Crystal record: CaCdCo4O8 (F-43m)

This crystal was modelled from CdCo2O4 (Fd-3m) by replacing 50% of the Cd by Mg in an ordered pattern, then replacing Mg by Ca.

The geometry is from PBE (VASP, 520 eV cutoff) under symmetry constraints. Values from the machine-learned potential CHGNet 0.3.0 follow a separate relaxation.

Computing times, on virtual CPUs of a shared server
Method | k-points | One run
PBE (VASP) | 7×7×7 | 79 s on 6 CPUs
CHGNet 0.3.0 | n/a | 1 s on 1 CPU
One run is the wall time to compute the 14-atom cell from scratch, at fixed geometry with those k-points, plus any analysis of its bands, orbitals and charges, which differs between methods.

The properties listed below are for a state with no moment on Co.

Property | PBE | CHGNet 0.3.0
Band gap (eV) | 0.68 | n/a
Formation energy (eV/atom) | −1.319 | n/a
Volume per atom (Å³) | 10.87 | 11.04
Bulk modulus (GPa) | n/a | 87
Harmonic-mean electron mass (m_e) | 0.938 | n/a

In PBE the gap is direct; the valence edge is mainly Co d; the conduction edge is mainly Co d.

At 0 K, CHGNet 0.3.0 finds no imaginary vibration at the zone centre.

The crystal is cubic (F-43m). Its primitive cell in POSCAR format:
CaCdCo4O8
1.0
-4.2373 -2.9962 -2.9962
0 -5.9925 0
-4.2373 -2.9962 2.9962
O Co Ca Cd
8 4 1 1
Direct
0.3974 0.3974 0.3974
0.8535 0.8535 0.4395
0.8079 0.3974 0.3974
0.3974 0.8079 0.3974
0.8535 0.8535 0.8535
0.3974 0.3974 0.8079
0.4395 0.8535 0.8535
0.8535 0.4395 0.8535
0.6241 0.1277 0.6241
0.1277 0.6241 0.6241
0.6241 0.6241 0.6241
0.6241 0.6241 0.1277
0.25 0.25 0.25
0 0 0

Ca has 4 O at 2.16 Å; Cd has 4 O at 2.15 Å; Co has 6 O at 1.94 to 1.96 Å.